Ti2Ta2CN (Cmmm)

This crystal was modelled from TiMoN (Cmmm; itself made from Ti2N by substitution) by replacing Mo by Ta, then making a 1 + 1 superlattice of N and C (001) planes ({001} on the underlying tetragonal axes).

We optimised the atoms and lattice with plane-wave PBE in VASP, keeping the symmetry. We then ran LAK (VASP) on the result. For comparison we relaxed it with the machine-learned potential PET-OMat-S.

Computing times, on virtual CPUs of a shared server
Method | k-points | One run
PBE (VASP) | 11×7×7 | 2.6 min on 1 CPU
LAK (VASP) | 11×7×7 | 4 min on 4 CPUs
PET-OMat-S | n/a | under 1 s on 1 CPU
One run is the wall time to compute the 6-atom cell from scratch, at fixed geometry with those k-points, plus any analysis of its bands, orbitals and charges, which differs between methods.

A machine-learned potential finds that this structure, once disturbed, distorts and gains at least 37 meV per atom. The density of states is a broadened average over interpolated bands, and can be 20% or more from the value at the Fermi level itself. The formation energy's elemental references include diamond-cubic C.

Formation energy (eV/atom): PBE gives −0.836, PET-OMat-S gives −0.839
Volume per atom (Å³): PBE gives 13.31, PET-OMat-S gives 13.32
Bulk modulus (GPa): PET-OMat-S gives 221
Density of states within 0.4 eV of E_F (states/eV per atom): PBE gives 0.49, LAK gives 0.43

It has no band gap in PBE, and the states at the Fermi level are mainly Ti d and Ta d.

At 0 K, PET-OMat-S finds no imaginary vibration in a supercell of 48 atoms.

The crystal is orthorhombic (Cmmm). Its primitive cell in extended XYZ format, in Å:
6
Lattice="0 0 3.1182 5.0606 0.0201 0 -0.1491 5.0584 0" pbc="T T T"
C 2.456 2.539 1.559
N 0 0 0
Ti 3.456 3.574 0
Ti 1.455 1.505 0
Ta 3.973 1.072 1.559
Ta 0.938 4.007 1.559